Crystal record: Ru4CoAu4 (I4/mmm)

This crystal was derived from Ru4Ir5 (I4/mmm) by replacing Ir by Au, then replacing 20% of the Au by Co in an ordered pattern.

The geometry is from PBEsol (our DFT code, 420 eV cutoff) under symmetry constraints. Values from the hybrid HSE06 (our DFT code), the machine-learned potential MACE-MPA-0 and the hybrid HSEsol (our DFT code) follow a separate relaxation.

Computing times, on virtual CPUs of a shared AMD EPYC server
Method | k-points | One run
PBEsol (our DFT code) | 9×9×9 | 89 s on 1 CPU
r2SCAN (Quantum ESPRESSO) | 9×9×9 | not given
HSEsol (our DFT code) | 9×9×9 | 2 min on 16 CPUs
HSE06 (our DFT code) | 9×9×9 | 2 min on 16 CPUs
MACE-MPA-0 | n/a | under 1 s on 1 CPU
PBEsol+DMFT (w2dynamics) | 10×10×10 | not given
One run is the wall time to compute the 9-atom cell from scratch, at fixed geometry with those k-points, plus any analysis of its bands, orbitals and charges, which differs between methods. DMFT's k-points and times are for primitive cells, which can have fewer atoms, and one run covers its bands and all the iterations of its loop.

HSE06 tends to make a metal's bands too wide and its moments too large, so a GGA is often nearer to measurement. HSEsol tends to make a metal's bands too wide and its moments too large, so a GGA is often nearer to measurement. HSEsol is HSE06's screened hybrid on PBEsol in place of PBE. The density of states is a broadened average over interpolated bands, and can be 20% or more from the value at the Fermi level itself. Bulk Ru4CoAu4 was computed with parallel spins. At its relaxed geometry under PBEsol, the lower of two antiparallel starts ends within 15 meV per magnetic atom, so the true order is left open. A review of the runs doubts the spin moment per atom and density of states from r2SCAN (Quantum ESPRESSO), as the run may have ended in a false, metastable or unconverged electronic or spin state.

Property | Method and value
Formation energy (eV/atom) | PBEsol gives 0.340, MACE-MPA-0 gives 0.345
Spin moment per atom (μB) | PBEsol gives 0.36, HSE06 gives 0.91, HSEsol gives 0.77
Volume per atom (Å³) | PBEsol gives 14.74, MACE-MPA-0 gives 15.44
Bulk modulus (GPa) | MACE-MPA-0 gives 177
Density of states within 0.4 eV of E_F (states/eV per atom) | PBEsol gives 1.18, HSE06 gives 0.50, HSEsol gives 0.50

It has no band gap in PBEsol, and the states at the Fermi level are mainly Ru d and Co d. It has none in HSEsol or HSE06 either. Dynamical mean-field theory (PBEsol+DMFT in w2dynamics; U = 7.3 eV and J = 0.88 eV on Co d; U = 4.7 eV and J = 0.62 eV on Ru d) describes the paramagnet at 600 K. Such results depend on U and J. The paramagnet is a metal whose quasiparticles are damped, so its mass enhancement is rough. It has a mass enhancement of 2.3 and unscreened d moments of up to 1.6 μB.

At 0 K, MACE-MPA-0 finds no imaginary vibration in a supercell of 72 atoms. In PBEsol it is unstable against its elements.

data_Ru4CoAu4
_symmetry_space_group_name_H-M 'I4/mmm'
_symmetry_Int_Tables_number 139
_cell_length_a 8.35
_cell_length_b 8.35
_cell_length_c 3.806
_cell_angle_alpha 90
_cell_angle_beta 90
_cell_angle_gamma 90
loop_
_atom_site_label
_atom_site_fract_x
_atom_site_fract_y
_atom_site_fract_z
Ru1 0 0.3483 0
Co1 0 0 0
Au1 0.3354 0.3354 0